Relaxed structures: LaPt5

One point defect at a time was put into LaPt5: Pt interstitial; B interstitial. The perfect cell has 36 atoms. Its lattice was held, and the atoms relaxed.

A neutral Pt interstitial in LaPt5 (P6/mmm), 36-atom cell, relaxed in r2SCAN (VASP):
{"group": "P6/mmm", "cell": {"a": 9.39, "c": 8.813}, "sites": [["La", "2e", 0, 0, 0.3023], ["La", "4h", "1/3", "2/3", 0.2475], ["Pt", "1a", 0, 0, 0], ["Pt", "3f", 0, 0.5, 0], ["Pt", "3g", 0, 0.5, 0.5], ["Pt", "6l", 0.1688, 0.3375, 0], ["Pt", "6m", 0.1685, 0.337, 0.5], ["Pt", "12n", 0, 0.3344, 0.2507]]}

A neutral Pt interstitial in LaPt5 (P6/mmm), 36-atom cell, relaxed in PBEsol (VASP):
{"group": "P6/mmm", "cell": {"a": 9.311, "c": 8.75}, "sites": [["La", "2e", 0, 0, 0.1965], ["La", "4h", "1/3", "2/3", 0.2522], ["Pt", "1b", 0, 0, 0.5], ["Pt", "3f", 0, 0.5, 0], ["Pt", "3g", 0, 0.5, 0.5], ["Pt", "6l", 0.1685, 0.3369, 0], ["Pt", "6m", 0.1687, 0.3374, 0.5], ["Pt", "12n", 0, 0.3343, 0.2494]]}

A neutral B interstitial in LaPt5 (P6/mmm), 36-atom cell, relaxed in r2SCAN (VASP):
37
Lattice="0 0 -8.8127 8.132 4.695 0 0 -9.39 0" pbc="T T T"
B 0.828 -7.956 -7.202
Pt 6.977 -2.729 -6.674
Pt 2.28 -0.017 -6.674
Pt 7.844 -0.034 -6.651
Pt 4.181 2.081 -6.651
Pt 6.803 2.394 -6.662
Pt 5.269 -4.771 -6.647
Pt 1.365 -2.517 -6.647
Pt 4.127 -2.241 -6.65
Pt 1.763 -6.337 -6.519
Pt 5.452 -3.138 -4.473
Pt 8.101 -1.583 -4.458
Pt 2.689 -1.542 -4.473
Pt 2.711 1.529 -4.458
La 8.091 4.624 -4.472
La 5.391 -0.052 -4.439
Pt 8.095 1.491 -4.448
Pt 5.376 3.061 -4.448
La 2.748 -4.63 -4.235
Pt 1.316 -7.111 -2.297
Pt 5.399 -4.745 -2.262
Pt 1.324 -2.392 -2.262
Pt 4.05 -2.375 -2.25
Pt 6.76 -2.389 -2.237
Pt 8.128 -0.069 -2.218
Pt 2.683 -0.035 -2.237
Pt 4.008 2.31 -2.218
Pt 6.723 2.254 -2.25
La 8.012 4.487 -0.37
La 2.734 -4.655 -0.12
Pt 2.573 -7.829 -0.014
Pt 0.065 -6.381 -0.014
Pt 5.414 -3.173 -0.03
Pt 2.677 -1.593 -0.03
La 5.375 -0.08 -0.022
Pt 8.095 1.457 -0.037
Pt 5.346 3.044 -0.037

A neutral B interstitial in LaPt5 (P6/mmm), 36-atom cell, relaxed in PBEsol (VASP):
37
Lattice="0 0 -8.7497 8.0639 4.6557 0 0 -9.3114 0" pbc="T T T"
B 0.829 -7.876 -7.117
Pt 5.197 -4.734 -6.6
Pt 6.904 -2.698 -6.62
Pt 1.366 -2.522 -6.6
Pt 4.091 -2.226 -6.603
Pt 2.275 -0.025 -6.62
Pt 7.748 -0.04 -6.604
Pt 4.155 2.034 -6.604
Pt 6.76 2.397 -6.615
Pt 1.779 -6.23 -6.498
Pt 5.401 -3.121 -4.438
Pt 8.049 -1.579 -4.435
Pt 2.661 -1.539 -4.438
La 5.342 -0.059 -4.4
Pt 2.672 1.526 -4.435
Pt 8.02 1.475 -4.419
Pt 5.331 3.028 -4.419
La 8.023 4.584 -4.429
La 2.719 -4.601 -4.19
Pt 1.306 -7.05 -2.274
Pt 5.355 -4.707 -2.244
Pt 1.31 -2.372 -2.244
Pt 4.015 -2.357 -2.233
Pt 6.705 -2.371 -2.224
Pt 8.055 -0.069 -2.207
Pt 2.658 -0.034 -2.224
Pt 6.669 2.239 -2.232
Pt 3.977 2.286 -2.207
La 7.955 4.466 -0.346
La 2.712 -4.615 -0.159
Pt 2.559 -7.763 -0.009
Pt 0.061 -6.322 -0.009
Pt 5.373 -3.148 -0.031
Pt 2.651 -1.576 -0.031
La 5.33 -0.08 -0.035
Pt 8.025 1.447 -0.036
Pt 5.304 3.018 -0.036
